Orthorhombic Zr2ScN3 from first principles

Zr2ScN3 was built from ZrN (Fm-3m) by replacing 33.3% of the Zr by Sc in an ordered pattern.

PBEsol: plane-wave DFT (VASP), gave the structure
PET-OMat-S: machine-learned potential, relaxed for itself

Computing times, on virtual CPUs of a shared server
Method | k-points | One run
PBEsol (VASP) | 12×12×12 | 3.8 min on 2 CPUs
r2SCAN (VASP) | 12×12×12 | 5.9 min on 4 CPUs
PET-OMat-S | n/a | under 1 s on 1 CPU
One run is the wall time to compute the 6-atom cell from scratch, at fixed geometry with those k-points, plus any analysis of its bands, orbitals and charges, which differs between methods.

The plasma energy is the unscreened one, from the bands' slopes on the Fermi surface, which was sampled on a fine grid of its own, and not on the k-mesh. It is not the plasmon's energy, which is shifted by transitions between bands. Among metals that have been measured, Drude fits to optical data mostly come within 10% of such values for simple and noble metals. They are up to about 40% lower for transition metals and their compounds, and lower still for strongly correlated ones. The mean over directions is a root mean square. The product ρλ of resistivity and mean free path follows from the Fermi surface alone, which was sampled on a fine grid of its own, and not on the k-mesh. It assumes one mean free path λ for all electrons, and gives neither ρ nor λ by itself. The smaller it is, the less resistivity a thin film's or wire's surfaces add. As a guide to real films it is rough: among metals that have been measured, fits to resistivity against thickness match it for some, and are larger for most, at times tenfold. The mean over directions is a harmonic one.

data_Zr2ScN3
_symmetry_space_group_name_H-M 'Immm'
_symmetry_Int_Tables_number 71
_cell_length_a 3.198
_cell_length_b 4.522
_cell_length_c 9.612
_cell_angle_alpha 90
_cell_angle_beta 90
_cell_angle_gamma 90
loop_
_atom_site_label
_atom_site_fract_x
_atom_site_fract_y
_atom_site_fract_z
N1 0 0 0.1648
N2 0 0 0.5
Sc1 0.5 0 0
Zr1 0 0.5 0.165

At 0 K, PET-OMat-S finds no imaginary vibration in a supercell of 24 atoms. Its PBEsol energy of mixing from ZrN and ScN in the Fm-3m structure is −36 meV/atom.

Property | Method and value
Formation energy (eV/atom) | PBEsol gives −2.049, PET-OMat-S gives −1.902
Volume per atom (Å³) | PBEsol gives 11.58, PET-OMat-S gives 11.91
Drude plasma energy (mean over directions), in eV | PBEsol gives 7.02
Resistivity times mean free path, ρλ (mean over directions), in 10⁻¹⁶ Ω m² | PBEsol gives 9.36

It has no band gap in PBEsol, and the states at the Fermi level are mainly Zr d and N p.